Relaxed structures: Pb3CdSnS5

Films of Pb3CdSnS5 with (11-20) faces were cut to different thicknesses. Each has the bulk's composition, and bare surfaces. The in-plane lattice was held at the bulk's, and all atoms relaxed.

Pb3CdSnS5 (R3m), relaxed in r2SCAN (VASP):
{"group": "R3m", "cell": {"a": 4.127, "c": 50.61}, "sites": [["Cd", "3a", 0, 0, 0.3997], ["Pb", "3a", 0, 0, 0.0024], ["Pb", "3a", 0, 0, 0.2], ["Pb", "3a", 0, 0, 0.7969], ["S", "3a", 0, 0, 0.0949], ["S", "3a", 0, 0, 0.3006], ["S", "3a", 0, 0, 0.4984], ["S", "3a", 0, 0, 0.7043], ["S", "3a", 0, 0, 0.9017], ["Sn", "3a", 0, 0, 0.6012]]}

The (11-20) surface of Pb3CdSnS5 (R3m), 4.1 Å film, relaxed in r2SCAN (VASP):
20
Lattice="17.0366 0.0071 0 -1.0026 7.0771 0 0 0 15.0415" pbc="T T F"
Pb 9.484 5.175 6.383
Sn 13.45 0.845 6.45
Pb 6.447 2.224 6.483
Pb 16.515 3.48 6.519
S 1.626 0.804 6.585
S 4.474 4.623 6.651
S 8.554 0.168 6.908
S 11.632 2.878 6.907
S 14.531 5.438 6.876
Cd 2.478 6.251 7.355
Cd 2.98 2.713 7.687
S 8.052 3.706 8.134
S 11.13 6.417 8.134
S 15.032 1.899 8.165
S 4.975 1.085 8.391
S 1.125 4.342 8.456
Pb 16.014 7.019 8.523
Sn 12.948 4.383 8.591
Pb 5.946 5.763 8.558
Pb 9.985 1.636 8.658

The (11-20) surface of Pb3CdSnS5 (R3m), 4.1 Å film, relaxed in PBEsol (VASP):
20
Lattice="16.8062 -0.0005 0 -0.9921 7.0034 0 0 0 15.0415" pbc="T T F"
Sn 13.339 0.675 6.502
Pb 6.376 2.199 6.526
Pb 16.315 3.383 6.527
Pb 9.419 5.025 6.45
S 1.551 0.908 6.596
S 4.36 4.634 6.604
S 8.411 0.169 6.838
S 11.454 2.833 6.811
S 14.299 5.412 6.82
Cd 2.448 6.274 7.347
Cd 2.944 2.772 7.695
S 14.795 1.91 8.222
S 7.915 3.671 8.203
S 10.958 6.335 8.231
S 4.856 1.132 8.437
S 1.055 4.41 8.445
Sn 12.843 4.177 8.539
Pb 5.88 5.7 8.515
Pb 15.819 6.885 8.514
Pb 9.915 1.523 8.591

The (11-20) surface of Pb3CdSnS5 (R3m), 6.1 Å film, relaxed in r2SCAN (VASP):
30
Lattice="17.0366 0.0071 0 -1.0026 7.0771 0 0 0 17.083" pbc="T T F"
S 8.496 0.211 6.433
Sn 13.262 1.014 6.489
Pb 6.599 2.268 6.522
Pb 16.331 3.398 6.453
Pb 9.328 5.455 6.493
S 2.124 0.918 6.575
S 11.717 2.876 6.614
S 14.68 5.33 6.609
S 4.148 4.317 6.654
Cd 2.517 6.082 6.75
S 5.308 1.147 8.542
Pb 10.019 1.667 8.542
S 14.791 1.948 8.542
Cd 2.968 2.592 8.542
S 8.047 3.837 8.542
Sn 13.209 4.327 8.542
S 0.813 4.355 8.542
Pb 5.712 5.702 8.542
S 10.971 6.501 8.542
Pb -0.71 6.915 8.542
Cd 2.517 6.082 10.333
S 4.148 4.317 10.429
S 2.124 0.918 10.508
S 11.717 2.876 10.469
S 14.68 5.33 10.474
Sn 13.262 1.014 10.594
Pb 6.599 2.268 10.561
Pb 16.331 3.398 10.63
Pb 9.328 5.455 10.591
S 8.496 0.211 10.65

The (11-20) surface of Pb3CdSnS5 (R3m), 6.1 Å film, relaxed in PBEsol (VASP):
30
Lattice="16.8062 -0.0005 0 -0.9921 7.0034 0 0 0 17.083" pbc="T T F"
S 8.399 0.166 6.432
Pb 16.035 3.391 6.447
Sn 13.145 0.983 6.474
Pb 6.565 2.22 6.548
Pb 9.32 5.353 6.483
S 2.053 0.94 6.601
S 11.566 2.892 6.702
S 4.063 4.261 6.679
S 14.313 5.31 6.663
Cd 2.473 6.049 6.809
S 5.225 1.094 8.542
Pb 9.869 1.546 8.542
S 14.613 1.953 8.542
Cd 2.919 2.598 8.542
S 8.03 3.773 8.542
Sn 12.966 4.228 8.542
S 0.718 4.336 8.542
Pb 5.673 5.623 8.542
S 10.961 6.384 8.542
Pb -0.73 6.877 8.542
Cd 2.473 6.049 10.274
S 11.566 2.892 10.381
S 4.063 4.261 10.404
S 14.313 5.31 10.42
S 2.053 0.94 10.482
Pb 6.565 2.22 10.535
Sn 13.145 0.983 10.61
Pb 16.035 3.391 10.636
Pb 9.32 5.353 10.6
S 8.399 0.166 10.651

The (11-20) surface of Pb3CdSnS5 (R3m), 8.2 Å film, relaxed in r2SCAN (VASP):
40
Lattice="17.0366 0.0071 0 -1.0026 7.0771 0 0 0 19.1245" pbc="T T F"
Sn 13.431 0.88 6.119
Pb 9.379 5.143 6.139
Pb 16.525 3.528 6.227
S 1.71 0.85 6.389
Pb 6.509 2.186 6.36
S 14.538 5.411 6.415
S 11.64 2.874 6.475
S 4.35 4.61 6.462
S 8.572 0.225 6.565
Cd 2.484 6.265 7.126
Cd 2.946 2.747 7.553
S 11.102 6.399 7.785
S 15.032 1.944 7.863
S 8.045 3.707 8.046
Sn 13.042 4.295 8.153
S 4.98 1.09 8.293
Pb 10.121 1.545 8.345
S 1.038 4.416 8.291
Pb 16.022 6.953 8.259
Pb 5.91 5.781 8.37
S 1.539 0.878 10.833
Pb 6.411 2.242 10.754
S 4.478 4.628 10.832
Pb 9.62 5.084 10.78
Pb 16.523 3.415 10.866
Sn 13.543 0.756 10.971
S 8.546 0.168 11.078
S 11.603 2.861 11.339
S 14.531 5.483 11.262
Cd 2.445 6.286 11.572
Cd 2.985 2.727 11.998
S 8.07 3.763 12.559
S 11.139 6.412 12.65
S 4.851 1.072 12.662
S 15.039 1.873 12.71
S 1.209 4.388 12.735
Pb 6.008 5.725 12.764
Pb 16.024 7.067 12.897
Pb 9.88 1.604 12.985
Sn 12.93 4.419 13.006

The (11-20) surface of Pb3CdSnS5 (R3m), 8.2 Å film, relaxed in PBEsol (VASP):
40
Lattice="16.8062 -0.0005 0 -0.9921 7.0034 0 0 0 19.1245" pbc="T T F"
Pb 9.346 5.008 6.327
Sn 13.305 0.763 6.395
S 1.663 0.907 6.366
Pb 6.435 2.162 6.41
Pb 16.26 3.46 6.355
S 4.277 4.598 6.398
S 14.306 5.399 6.539
S 8.418 0.177 6.552
S 11.472 2.822 6.577
Cd 2.457 6.257 7.069
Cd 2.929 2.763 7.502
S 14.845 1.944 8.129
S 10.928 6.307 8.087
S 7.891 3.661 8.174
S 4.875 1.097 8.314
Sn 12.886 4.182 8.311
S 1.041 4.439 8.308
Pb -0.909 6.857 8.333
Pb 9.917 1.484 8.398
Pb 5.799 5.744 8.358
Pb 9.421 4.985 10.727
Sn 13.382 0.68 10.814
S 1.537 0.937 10.816
Pb 6.295 2.242 10.766
Pb -0.413 3.355 10.792
S 4.379 4.599 10.811
S 8.387 0.159 10.951
S 11.424 2.805 11.038
S 14.349 5.445 10.995
Cd 2.433 6.265 11.623
Cd 2.953 2.756 12.056
S 10.976 6.324 12.548
S 14.802 1.897 12.585
S 7.922 3.678 12.573
S 4.773 1.096 12.726
Sn 12.809 4.265 12.73
Pb 5.939 5.663 12.714
Pb 9.842 1.507 12.797
S 1.167 4.409 12.759
Pb 15.764 6.962 12.769
